Crystal record: BaSrAsI (R3m)

This crystal was modelled from BaSrNI (R3m; itself made from Sr2NH by substitution) by replacing N by As.

Method
VASP relaxed the cell in PBEsol, with PBE PAW potentials (As, Sr_sv, I, Ba_sv), a 520 eV cutoff, Gaussian smearing of 0.02 eV. That geometry also served for the hybrid HSE06@PBE (GPAW) and GLLB-SC (GPAW). A copy was also relaxed with the machine-learned potential PET-OMAD-S.

Computing times, on virtual CPUs of a shared server
Method | k-points | One run
PBEsol (VASP) | 7×7×7 | not given
GLLB-SC (GPAW) | 7×7×7 | 5.8 min on 2 CPUs
HSE06@PBE (GPAW) | 4×4×4 | 7.2 min on 2 CPUs
PET-OMAD-S | n/a | under 1 s on 1 CPU
One run is the wall time to compute the 4-atom cell from scratch, at fixed geometry with those k-points, plus any analysis of its bands, orbitals and charges, which differs between methods.

Spin-orbit coupling is left out of the properties listed below, though the crystal holds I. The formation energy's elemental references include the I2 molecule.

Structure
{"space_group": "R3m (No. 160, hexagonal axes)", "abc_angstrom": [4.668, 4.668, 23.94], "angles": [90, 90, 120], "sites": [["As", "3a", 0, 0, 0.4956], ["Sr", "3a", 0, 0, 0.7653], ["I", "3a", 0, 0, 0.0048], ["Ba", "3a", 0, 0, 0.2343]]}

Ba has 3 As at 3.20 and 3 I at 3.67 Å; Sr has 3 As at 3.10 and 3 I at 3.51 Å.

Properties
Band gap (eV): PBEsol gives 1.21, HSE06@PBE gives 1.96, GLLB-SC gives 2.89
Formation energy (eV/atom): PBEsol gives −1.528, PET-OMAD-S gives −1.512
Volume per atom (Å³): PBEsol gives 37.64, PET-OMAD-S gives 37.44
Bulk modulus (GPa): PET-OMAD-S gives 25
Harmonic-mean electron mass (m_e): PBEsol gives 0.416, GLLB-SC gives 0.461
Highest TO phonon at Γ (cm⁻¹): PBEsol gives 146, PET-OMAD-S gives 144

In PBEsol the gap is nearly direct; the valence edge is mainly As p; the conduction edge is mainly Ba d and Sr d.

Stability
At 0 K, PBEsol finds no imaginary vibration at the zone centre.